Relaxed structures: Sn5Ge2Si5

One point defect at a time was put into Sn5Ge2Si5: Si vacancy (site 3 of 5); Si-on-Ge antisite (site 2 of 2); Ge-on-Sn antisite (site 4 of 5). The perfect cell has 36 atoms. Its lattice was held, and the atoms relaxed.

Sn5Ge2Si5 (P3m1), relaxed in r2SCAN:
{"group": "P3m1", "cell": {"a": 4.194, "c": 20.827}, "sites": [["Ge", "1b", "1/3", "2/3", 0.1869], ["Ge", "1b", "1/3", "2/3", 0.3048], ["Si", "1b", "1/3", "2/3", 0.9826], ["Si", "1c", "2/3", "1/3", 0.0148], ["Si", "1c", "2/3", "1/3", 0.4761], ["Si", "1c", "2/3", "1/3", 0.6992], ["Si", "1c", "2/3", "1/3", 0.8127], ["Sn", "1b", "1/3", "2/3", 0.5192], ["Sn", "1b", "1/3", "2/3", 0.6555], ["Sn", "1b", "1/3", "2/3", 0.8566], ["Sn", "1c", "2/3", "1/3", 0.1407], ["Sn", "1c", "2/3", "1/3", 0.3509]]}

Sn5Ge2Si5 (P3m1), relaxed in PBEsol:
{"group": "P3m1", "cell": {"a": 4.179, "c": 20.75}, "sites": [["Ge", "1b", "1/3", "2/3", 0.6954], ["Ge", "1b", "1/3", "2/3", 0.8135], ["Si", "1b", "1/3", "2/3", 0.0172], ["Si", "1c", "2/3", "1/3", 0.1869], ["Si", "1c", "2/3", "1/3", 0.3007], ["Si", "1c", "2/3", "1/3", 0.5236], ["Si", "1c", "2/3", "1/3", 0.986], ["Sn", "1b", "1/3", "2/3", 0.1431], ["Sn", "1b", "1/3", "2/3", 0.3442], ["Sn", "1b", "1/3", "2/3", 0.4804], ["Sn", "1c", "2/3", "1/3", 0.6488], ["Sn", "1c", "2/3", "1/3", 0.8602]]}

A neutral Si vacancy (site 3 of 5) in Sn5Ge2Si5 (P3m1), 36-atom cell, relaxed in r2SCAN:
{"group": "P31m", "cell": {"a": 7.264, "c": 20.827}, "sites": [["Ge", "3c", 0, 0.3348, 0.1874], ["Ge", "3c", 0, 0.3358, 0.3055], ["Si", "1a", 0, 0, 0.0143], ["Si", "1a", 0, 0, 0.4756], ["Si", "1a", 0, 0, 0.7902], ["Si", "2b", "1/3", "2/3", 0.0122], ["Si", "2b", "1/3", "2/3", 0.4811], ["Si", "2b", "1/3", "2/3", 0.6985], ["Si", "2b", "1/3", "2/3", 0.8111], ["Si", "3c", 0, 0.3308, 0.9797], ["Sn", "1a", 0, 0, 0.1407], ["Sn", "1a", 0, 0, 0.3509], ["Sn", "2b", "1/3", "2/3", 0.1389], ["Sn", "2b", "1/3", "2/3", 0.355], ["Sn", "3c", 0, 0.2855, 0.6632], ["Sn", "3c", 0, 0.3206, 0.8522], ["Sn", "3c", 0, 0.3283, 0.524]]}

A neutral Si vacancy (site 3 of 5) in Sn5Ge2Si5 (P3m1), 36-atom cell, relaxed in PBEsol:
{"group": "P31m", "cell": {"a": 7.239, "c": 20.75}, "sites": [["Ge", "3c", 0, 0.663, 0.6944], ["Ge", "3c", 0, 0.6644, 0.8129], ["Si", "1a", 0, 0, 0.2167], ["Si", "1a", 0, 0, 0.5238], ["Si", "1a", 0, 0, 0.9865], ["Si", "2b", "1/3", "2/3", 0.1893], ["Si", "2b", "1/3", "2/3", 0.3023], ["Si", "2b", "1/3", "2/3", 0.5168], ["Si", "2b", "1/3", "2/3", 0.9899], ["Si", "3c", 0, 0.6701, 0.021], ["Sn", "1a", 0, 0, 0.6487], ["Sn", "1a", 0, 0, 0.8599], ["Sn", "2b", "1/3", "2/3", 0.6431], ["Sn", "2b", "1/3", "2/3", 0.8629], ["Sn", "3c", 0, 0.6731, 0.4738], ["Sn", "3c", 0, 0.6838, 0.1488], ["Sn", "3c", 0, 0.7198, 0.3342]]}

A neutral Si-on-Ge antisite (site 2 of 2) in Sn5Ge2Si5 (P3m1), 36-atom cell, relaxed in r2SCAN:
{"group": "P31m", "cell": {"a": 7.264, "c": 20.827}, "sites": [["Ge", "1a", 0, 0, 0.3029], ["Ge", "2b", "1/3", "2/3", 0.1867], ["Ge", "2b", "1/3", "2/3", 0.3046], ["Si", "1a", 0, 0, 0.1872], ["Si", "1a", 0, 0, 0.9825], ["Si", "2b", "1/3", "2/3", 0.9832], ["Si", "3c", 0, 0.6664, 0.6992], ["Si", "3c", 0, 0.6664, 0.8128], ["Si", "3c", 0, 0.6673, 0.4757], ["Si", "3c", 0, 0.6674, 0.0154], ["Sn", "1a", 0, 0, 0.5194], ["Sn", "1a", 0, 0, 0.6557], ["Sn", "1a", 0, 0, 0.8565], ["Sn", "2b", "1/3", "2/3", 0.5188], ["Sn", "2b", "1/3", "2/3", 0.6553], ["Sn", "2b", "1/3", "2/3", 0.857], ["Sn", "3c", 0, 0.6676, 0.3504], ["Sn", "3c", 0, 0.6711, 0.1414]]}

A neutral Si-on-Ge antisite (site 2 of 2) in Sn5Ge2Si5 (P3m1), 36-atom cell, relaxed in PBEsol:
{"group": "P31m", "cell": {"a": 7.239, "c": 20.75}, "sites": [["Ge", "1a", 0, 0, 0.6974], ["Ge", "2b", "1/3", "2/3", 0.6956], ["Ge", "2b", "1/3", "2/3", 0.8138], ["Si", "1a", 0, 0, 0.0173], ["Si", "1a", 0, 0, 0.8132], ["Si", "2b", "1/3", "2/3", 0.0165], ["Si", "3c", 0, 0.3325, 0.9854], ["Si", "3c", 0, 0.3326, 0.5241], ["Si", "3c", 0, 0.3337, 0.1868], ["Si", "3c", 0, 0.3337, 0.3006], ["Sn", "1a", 0, 0, 0.1432], ["Sn", "1a", 0, 0, 0.344], ["Sn", "1a", 0, 0, 0.4802], ["Sn", "2b", "1/3", "2/3", 0.1426], ["Sn", "2b", "1/3", "2/3", 0.3445], ["Sn", "2b", "1/3", "2/3", 0.4809], ["Sn", "3c", 0, 0.3287, 0.8594], ["Sn", "3c", 0, 0.3323, 0.6493]]}

A neutral Ge-on-Sn antisite (site 4 of 5) in Sn5Ge2Si5 (P3m1), 36-atom cell, relaxed in r2SCAN:
{"group": "P31m", "cell": {"a": 7.264, "c": 20.827}, "sites": [["Ge", "1a", 0, 0, 0.3501], ["Ge", "3c", 0, 0.317, 0.3076], ["Ge", "3c", 0, 0.3298, 0.189], ["Si", "1a", 0, 0, 0.0144], ["Si", "1a", 0, 0, 0.4683], ["Si", "1a", 0, 0, 0.6997], ["Si", "1a", 0, 0, 0.8133], ["Si", "2b", "1/3", "2/3", 0.0165], ["Si", "2b", "1/3", "2/3", 0.476], ["Si", "2b", "1/3", "2/3", 0.6975], ["Si", "2b", "1/3", "2/3", 0.8115], ["Si", "3c", 0, 0.3343, 0.983], ["Sn", "1a", 0, 0, 0.1402], ["Sn", "2b", "1/3", "2/3", 0.1434], ["Sn", "2b", "1/3", "2/3", 0.351], ["Sn", "3c", 0, 0.3293, 0.5171], ["Sn", "3c", 0, 0.331, 0.6541], ["Sn", "3c", 0, 0.3346, 0.8565]]}

A neutral Ge-on-Sn antisite (site 4 of 5) in Sn5Ge2Si5 (P3m1), 36-atom cell, relaxed in PBEsol:
{"group": "P31m", "cell": {"a": 7.239, "c": 20.75}, "sites": [["Ge", "1a", 0, 0, 0.6496], ["Ge", "3c", 0, 0.6703, 0.8113], ["Ge", "3c", 0, 0.683, 0.6925], ["Si", "1a", 0, 0, 0.1862], ["Si", "1a", 0, 0, 0.3], ["Si", "1a", 0, 0, 0.5315], ["Si", "1a", 0, 0, 0.9865], ["Si", "2b", "1/3", "2/3", 0.1883], ["Si", "2b", "1/3", "2/3", 0.3024], ["Si", "2b", "1/3", "2/3", 0.5237], ["Si", "2b", "1/3", "2/3", 0.9841], ["Si", "3c", 0, 0.6656, 0.0167], ["Sn", "1a", 0, 0, 0.8608], ["Sn", "2b", "1/3", "2/3", 0.6488], ["Sn", "2b", "1/3", "2/3", 0.8574], ["Sn", "3c", 0, 0.6652, 0.1432], ["Sn", "3c", 0, 0.6691, 0.3458], ["Sn", "3c", 0, 0.6709, 0.4825]]}
